Relaxed structures: Y2CoZn

Films of Y2CoZn with (110) faces were cut to different thicknesses. Each has the bulk's composition, and bare surfaces. The in-plane lattice was held at the bulk's, and all atoms relaxed.

Y2CoZn (Fm-3m), relaxed in PBEsol:
{"group": "Fm-3m", "cell": {"a": 6.797}, "sites": [["Co", "4a", 0, 0, 0], ["Y", "8c", 0.25, 0.25, 0.25], ["Zn", "4b", 0, 0, 0.5]]}

The (110) surface of Y2CoZn (Fm-3m), 4.8 Å film, relaxed in r2SCAN:
8
Lattice="4.8614 0 0 0 6.875 0 0 0 15.4029" pbc="T T F"
Y 0 1.758 6.357
Y 0 5.117 6.357
Zn 2.431 0 6.746
Co 2.431 3.438 7.302
Co 0 0 8.101
Zn 0 3.438 8.657
Y 2.431 1.68 9.046
Y 2.431 5.195 9.046

The (110) surface of Y2CoZn (Fm-3m), 4.8 Å film, relaxed in PBEsol:
8
Lattice="4.8059 0 0 0 6.7965 0 0 0 15.4029" pbc="T T F"
Y 0 1.743 6.372
Y 0 5.054 6.372
Zn 2.403 0 6.74
Co 2.403 3.398 7.27
Co 0 0 8.133
Zn 0 3.398 8.663
Y 2.403 1.656 9.031
Y 2.403 5.141 9.031

The (110) surface of Y2CoZn (Fm-3m), 7.2 Å film, relaxed in r2SCAN:
12
Lattice="4.8614 0 0 0 6.875 0 0 0 17.8059" pbc="T T F"
Zn 2.431 0 6.499
Y 0 1.764 6.46
Y 0 5.111 6.46
Co 2.431 3.438 6.856
Co 0 0 8.903
Y 2.431 1.72 8.903
Zn 0 3.438 8.903
Y 2.431 5.155 8.903
Co 2.431 3.438 10.949
Zn 2.431 0 11.307
Y 0 1.764 11.346
Y 0 5.111 11.346

The (110) surface of Y2CoZn (Fm-3m), 7.2 Å film, relaxed in PBEsol:
12
Lattice="4.8059 0 0 0 6.7965 0 0 0 17.8059" pbc="T T F"
Zn 2.403 0 6.49
Y 0 1.741 6.496
Y 0 5.055 6.496
Co 2.403 3.398 6.9
Co 0 0 8.903
Y 2.403 1.684 8.903
Zn 0 3.398 8.903
Y 2.403 5.113 8.903
Co 2.403 3.398 10.906
Zn 2.403 0 11.316
Y 0 1.741 11.31
Y 0 5.055 11.31

The (110) surface of Y2CoZn (Fm-3m), 9.6 Å film, relaxed in r2SCAN:
16
Lattice="4.8614 0 0 0 6.875 0 0 0 20.2088" pbc="T T F"
Y 0 1.731 6.37
Y 0 5.144 6.37
Zn 2.431 0 6.565
Co 2.431 3.438 6.991
Co 0 0 8.57
Zn 0 3.438 8.651
Y 2.431 1.709 8.944
Y 2.431 5.166 8.944
Y 0 1.729 11.265
Y 0 5.146 11.265
Zn 2.431 0 11.558
Co 2.431 3.438 11.639
Co 0 0 13.218
Zn 0 3.438 13.644
Y 2.431 1.706 13.838
Y 2.431 5.169 13.838

The (110) surface of Y2CoZn (Fm-3m), 9.6 Å film, relaxed in PBEsol:
16
Lattice="4.8059 0 0 0 6.7965 0 0 0 20.2088" pbc="T T F"
Y 0 1.72 6.363
Y 0 5.076 6.363
Zn 2.403 0 6.611
Co 2.403 3.398 7.033
Co 0 0 8.426
Zn 0 3.398 8.637
Y 2.403 1.678 8.946
Y 2.403 5.118 8.946
Y 0 1.72 11.263
Y 0 5.076 11.263
Zn 2.403 0 11.572
Co 2.403 3.398 11.783
Co 0 0 13.176
Zn 0 3.398 13.598
Y 2.403 1.678 13.846
Y 2.403 5.119 13.846

The (110) surface of Y2CoZn (Fm-3m), 12.0 Å film, relaxed in r2SCAN:
20
Lattice="4.8614 0 0 0 6.875 0 0 0 22.6118" pbc="T T F"
Y 0 1.746 6.382
Y 0 5.129 6.382
Zn 2.431 0 6.531
Co 2.431 3.438 6.91
Co 0 0 8.664
Zn 0 3.438 8.737
Y 2.431 1.722 8.91
Y 2.431 5.153 8.91
Zn 2.431 0 11.306
Y 0 1.733 11.306
Co 2.431 3.438 11.306
Y 0 5.142 11.306
Y 2.431 1.722 13.702
Y 2.431 5.153 13.702
Co 0 0 13.948
Zn 0 3.438 13.874
Co 2.431 3.438 15.702
Zn 2.431 0 16.081
Y 0 1.746 16.23
Y 0 5.129 16.23

The (110) surface of Y2CoZn (Fm-3m), 12.0 Å film, relaxed in PBEsol:
20
Lattice="4.8059 0 0 0 6.7965 0 0 0 22.6118" pbc="T T F"
Y 0 1.727 6.424
Y 0 5.07 6.424
Zn 2.403 0 6.58
Co 2.403 3.398 6.971
Co 0 0 8.617
Zn 0 3.398 8.755
Y 2.403 1.699 8.931
Y 2.403 5.097 8.931
Zn 2.403 0 11.306
Y 0 1.724 11.306
Co 2.403 3.398 11.306
Y 0 5.072 11.306
Y 2.403 1.699 13.68
Y 2.403 5.097 13.68
Zn 0 3.398 13.857
Co 0 0 13.994
Co 2.403 3.398 15.641
Zn 2.403 0 16.032
Y 0 1.727 16.188
Y 0 5.07 16.188
